Computed properties of TiNi4Ga3 (I4/mmm)

This crystal was modelled from TiRh4In3 (I4/mmm) by replacing Rh by Ni, then replacing In by Ga.

Method
Structure relaxed by r2SCAN in the program VASP. Relaxed separately: the machine-learned potential MACE-MPA-0 and BEEF-vdW (VASP).

Computing times, on virtual CPUs of a shared Intel Xeon server
Method | k-points | One run
r2SCAN (VASP) | 9×9×9 | 2.8 min on 6 CPUs
BEEF-vdW (VASP) | 9×9×9 | 4.3 min on 1 CPU
MACE-MPA-0 | n/a | under 1 s on 1 CPU
One run is the wall time to compute the 8-atom cell from scratch, at fixed geometry with those k-points, plus any analysis of its bands, orbitals and charges, which differs between methods.

The properties listed below are for a state with no moment on Ni. BEEF-vdW is a GGA with nonlocal correlation for dispersion forces, fitted with surface chemistry in mind. The density of states is a broadened average over interpolated bands, and can be 20% or more from the value at the Fermi level itself.

Structure
The crystal is tetragonal, I4/mmm (No. 139), with a = 4.121 Å, c = 11.483 Å. Its sites are Ti 2a (0, 0, 0); Ni 8g (0, 1/2, 0.1271); Ga 2b (0, 0, 1/2), 4e (0, 0, 0.2496).

Properties
Property | r2SCAN | MACE-MPA-0 | BEEF-vdW
Formation energy (eV/atom) | −0.472 | −0.435 | −0.447
Volume per atom (Å³) | 12.19 | 12.61 | 12.74
Bulk modulus (GPa) | n/a | 158 | n/a
Density of states at E_F (states/eV per atom) | 0.35 | n/a | 0.40

It has no band gap in r2SCAN.

Stability
At 0 K, MACE-MPA-0 finds no imaginary vibration in a supercell of 64 atoms.